Nb2RuIrO8 (Imm2)

The starting structure is that of IrO2 (P4_2/mnm), with 1/2 of the Ir replaced by Nb and 1/4 of the Ir replaced by Ru in one ordered arrangement.

We optimised the atoms and lattice with plane-wave r2SCAN in VASP, keeping the symmetry. We then ran the hybrid HSE06 (VASP) on the result. For comparison we relaxed it with PBEsol (VASP).

Computing times, on virtual CPUs of a shared AMD EPYC server
Method | k-points | One run
r2SCAN (VASP) | 7×7×7 | not given
r2SCAN (GPAW) | 7×7×7 | 8.9 min on 8 CPUs
PBEsol (VASP) | 7×7×7 | not given
TPSS (VASP) | 7×7×7 | not given
TM (VASP) | 7×7×7 | not given
r2SCAN+SOC (VASP) | 7×7×7 | not given
HSE06 (VASP) | 4×4×4 | not given
PBEsol+DMFT (w2dynamics) | 8×8×8 | not given
One run is the wall time to compute the 12-atom cell from scratch, at fixed geometry with those k-points, plus any analysis of its bands, orbitals and charges, which differs between methods. DMFT's k-points and times are for primitive cells, which can have fewer atoms, and one run covers its bands and all the iterations of its loop.

Spin-orbit coupling is left out of the properties listed below, though the crystal holds Ir. The density of states is a broadened average over interpolated bands, and can be 20% or more from the value at the Fermi level itself. The spins were started parallel, and another order may lie lower.

The crystal is orthorhombic (Imm2). Its primitive cell in extended XYZ format, in Å:
12
Lattice="-3.3938 3.398 -2.9417 3.3938 -3.398 -2.9417 -3.3938 -3.398 2.9417" pbc="T T T"
O 0 -4.772 -0.043
O -1.947 -3.398 1.538
O 0 -2.024 -0.043
O -1.447 0 -1.404
O -3.394 -1.406 0.073
O -2.057 -3.398 -1.492
O 0 -1.992 -2.868
O -1.337 0 -4.433
Nb 0 0 -0.119
Nb 0 -3.398 -1.571
Ru -3.394 0 -1.462
Ir 0 0 -2.884

Property | Method and value
Band gap (eV) | r2SCAN gives 0.06, HSE06 gives 1.39, PBEsol gives 0.00
Formation energy (eV/atom) | r2SCAN gives −2.082, PBEsol gives −1.938
Spin moment per atom (μB) | r2SCAN gives 0.08, HSE06 gives 0.08, PBEsol gives 0.07
Volume per atom (Å³) | r2SCAN gives 11.31, PBEsol gives 11.11
Density of states within 0.4 eV of E_F (states/eV per atom) | PBEsol gives 0.32

The r2SCAN gap is so narrow that the bands may be crossed or inverted. Dynamical mean-field theory (PBEsol+DMFT in w2dynamics; U = 3.1 eV and J = 0.48 eV on Nb d; U = 4.8 eV and J = 0.62 eV on Ru d; a static U of 8 eV on O p) describes the paramagnet at 600 K. Such results depend on U and J, and a gap is typically 0.6 eV off. The paramagnet is an insulator, whose states are 42% Nb and Ru d just below the gap and 79% just above. It has a gap of about 0.3 eV and unscreened d moments of up to 0.8 μB.

At 0 K, the machine-learned potential MACE-MPA-0 finds no imaginary vibration at the zone centre.